Relaxed structures: SrMoO4

In SrMoO4, one Mo atom in 4 was replaced by Ce, Gd or Er. All runs used one cell of 24 atoms, in which the atoms and the lattice relaxed.

Ce substituting for Mo in SrMoO4 (I41/a), 1 in 4, spin-polarized, relaxed in PBEsol:
24
Lattice="-2.7499 -2.7395 -5.8713 2.7499 2.7395 -5.8713 5.4902 -5.4694 0" pbc="T T T"
O 1.237 -0.924 -9.855
O 4.001 -4.68 -9.766
Mo 2.743 -5.472 -8.79
Sr -0.002 -2.737 -8.765
O 3.525 -6.729 -7.806
O 1.96 -4.215 -7.806
O 3.689 -1.482 -7.799
O 1.806 1.486 -7.799
O 0.902 -1.232 -6.894
O 4.73 -4.258 -6.815
Sr 2.814 -2.758 -5.875
Sr 8.171 -2.707 -5.875
Mo 0.063 -0.037 -5.867
Mo 5.432 0.042 -5.867
O 4.319 -6.353 -4.886
O 1.166 -4.59 -4.886
O 4.217 -0.782 -4.878
O 1.278 0.787 -4.878
O 1.508 -1.811 -3.984
O 4.234 -3.524 -3.895
Sr 2.743 -5.472 -2.983
Ce -0.002 -2.737 -2.975
O 1.843 -1.502 -1.022
O 3.505 -3.946 -0.944

Gd substituting for Mo in SrMoO4 (I41/a), 1 in 4, spin-polarized, relaxed in PBEsol:
24
Lattice="-2.8563 -2.6978 -5.9198 2.8563 2.6978 -5.9198 5.5349 -5.2169 0" pbc="T T T"
O 1.409 -1.199 -10.274
O 4.067 -4.504 -9.795
Sr -0.044 -2.653 -8.846
Sr 5.579 -2.564 -8.849
O 3.438 -6.517 -7.87
O 2.008 -4.006 -7.87
O 3.787 -1.367 -7.853
O 1.836 1.457 -7.853
O 0.852 -1.238 -7.022
O 4.825 -4.145 -6.676
Sr 2.901 -2.576 -5.96
Sr 8.258 -2.552 -5.96
Mo -0.161 -5.073 -5.786
Mo 0.073 -0.234 -5.786
O 4.266 -6.291 -4.921
O 1.18 -4.232 -4.921
O 4.375 -0.695 -4.816
O 1.249 0.784 -4.816
O 1.359 -1.409 -4.354
O 4.235 -3.321 -3.875
Gd -0.044 -2.653 -3.143
Mo 5.579 -2.564 -2.97
O 1.915 -1.371 -1.102
O 3.477 -3.681 -0.756

Er substituting for Mo in SrMoO4 (I41/a), 1 in 4, spin-polarized, relaxed in PBEsol:
24
Lattice="-2.8877 -2.7157 -5.8745 2.8877 2.7157 -5.8745 5.5038 -5.152 0" pbc="T T T"
Mo 2.692 -2.527 -11.624
O 1.221 -0.942 -9.9
O 3.965 -4.383 -9.798
Sr 5.572 -2.506 -8.754
Sr -0.068 -2.646 -8.742
O 3.65 -1.227 -7.879
O 1.99 1.367 -7.879
O 3.441 -6.443 -7.839
O 1.927 -4.001 -7.839
O 4.741 -4.015 -6.765
O 0.81 -1.242 -6.799
Sr 2.841 -2.537 -5.929
Sr 8.303 -2.475 -5.929
Mo 0.06 -0.049 -5.75
O 4.314 -0.701 -4.877
O 1.326 0.841 -4.877
O 4.328 -6.122 -4.777
O 1.04 -4.322 -4.777
O 1.531 -1.634 -4.025
O 4.291 -3.345 -3.924
Er -0.068 -2.646 -3.368
Mo 5.572 -2.506 -2.997
O 3.515 -3.713 -0.891
O 1.942 -1.334 -0.925
